Relaxed structures: Ta2Nb2Si3Ge

Superlattices of Ta2Nb2Si3Ge and Ta2Zr2Si3Ge were built with (100) interfaces. Each has n planes of Nb and then n of Zr, and n was varied. Indices refer to the conventional cell of the ordered crystal (Pm). Each stands free: its atoms and lattice relaxed, so the two kinds of layer share one in-plane lattice. The two pure crystals are given unstrained, in the same structure.

Ta2Nb2Si3Ge (Pm), relaxed in PBEsol (VASP):
{"group": "Pm", "cell": {"a": 4.917, "b": 3.229, "c": 8.003, "beta": 90.01}, "sites": [["Ge", "1a", 0.5024, 0, 0.7492], ["Nb", "1a", 0.8824, 0, 0.505], ["Nb", "1b", 0.3789, 0.5, 0.4895], ["Si", "1a", 0.5386, 0, 0.2506], ["Si", "1b", 0.0349, 0.5, 0.7496], ["Si", "1b", 0.9995, 0.5, 0.2506], ["Ta", "1a", 0.8805, 0, 0.9954], ["Ta", "1b", 0.3768, 0.5, 0.0102]]}

Ta2ZrNbSi3Ge (Pm), 2 + 2 superlattice, relaxed in PBEsol (VASP):
{"group": "Pm", "cell": {"a": 7.747, "b": 3.529, "c": 9.585, "beta": 90.16}, "sites": [["Ge", "1a", 0.7542, 0, 0.7682], ["Ge", "1a", 0.7561, 0, 0.2725], ["Nb", "1a", 0.5223, 0, 0.5519], ["Nb", "1b", 0.4773, 0.5, 0.794], ["Si", "1a", 0.2393, 0, 0.2285], ["Si", "1a", 0.2543, 0, 0.73], ["Si", "1b", 0.238, 0.5, 0.0284], ["Si", "1b", 0.2494, 0.5, 0.5217], ["Si", "1b", 0.7529, 0.5, 0.489], ["Si", "1b", 0.7539, 0.5, 0.9769], ["Ta", "1a", 0.9797, 0, 0.0474], ["Ta", "1a", 0.9838, 0, 0.5525], ["Ta", "1b", 0.0194, 0.5, 0.3048], ["Ta", "1b", 0.0305, 0.5, 0.8024], ["Zr", "1a", 0.5122, 0, 0.0388], ["Zr", "1b", 0.4767, 0.5, 0.2989]]}

Ta2Zr2Si3Ge (Pm), relaxed in PBEsol (VASP):
{"group": "Pm", "cell": {"a": 4.754, "b": 3.673, "c": 7.688, "beta": 90.12}, "sites": [["Ge", "1a", 0.4535, 0, 0.2386], ["Si", "1a", 0.5108, 0, 0.7557], ["Si", "1b", 0.0032, 0.5, 0.2433], ["Si", "1b", 0.9413, 0.5, 0.7634], ["Ta", "1a", 0.9098, 0, 0.0128], ["Ta", "1b", 0.4043, 0.5, 0.9802], ["Zr", "1a", 0.9371, 0, 0.4928], ["Zr", "1b", 0.434, 0.5, 0.5133]]}
